Crystal record: PbGe5 (I-4m2)

This crystal was derived from SnGe5 (I-4m2; itself made from Ge by substitution) by replacing Sn by Pb.

Method
r2SCAN: meta-GGA DFT (VASP), gave the structure
PET-MAD-S 1.6: machine-learned potential, relaxed for itself

Computing times, on virtual CPUs of a shared server
Method | k-points | One run
r2SCAN (VASP) | 9×9×9 | not given
r2SCAN (GPAW) | 9×9×9 | 10 min on 8 CPUs
revTPSS (VASP) | 9×9×9 | not given
PET-MAD-S 1.6 | n/a | under 1 s on 1 CPU
One run is the wall time to compute the 6-atom cell from scratch, at fixed geometry with those k-points, plus any analysis of its bands, orbitals and charges, which differs between methods.

The density of states is a broadened average over interpolated bands, and can be 20% or more from the value at the Fermi level itself.

Structure
Tetragonal, I-4m2 (No. 119), with a = 4.150 Å, c = 17.855 Å
Ge 2a (0, 0, 0), 4f (0, 1/2, 0.0780), 4e (0, 0, 0.3448)
Pb 2d (1/2, 0, 1/4)

Properties
Formation energy (eV/atom): r2SCAN gives 0.126, PET-MAD-S 1.6 gives 0.116
Volume per atom (Å³): r2SCAN gives 25.62, PET-MAD-S 1.6 gives 25.99
Bulk modulus (GPa): PET-MAD-S 1.6 gives 54
Density of states at E_F (states/eV per atom): r2SCAN gives 0.06
Shear modulus (GPa): PET-MAD-S 1.6 gives 29
Debye temperature from elasticity (K): PET-MAD-S 1.6 gives 243
Highest phonon at Γ (cm⁻¹): PET-MAD-S 1.6 gives 265

It has no band gap in r2SCAN, and the states at the Fermi level are mainly Ge p and Ge s.

Stability
At 0 K, local-orbital LDA in the program CP2K finds no imaginary vibration at the zone centre. In r2SCAN it is unstable against its elements.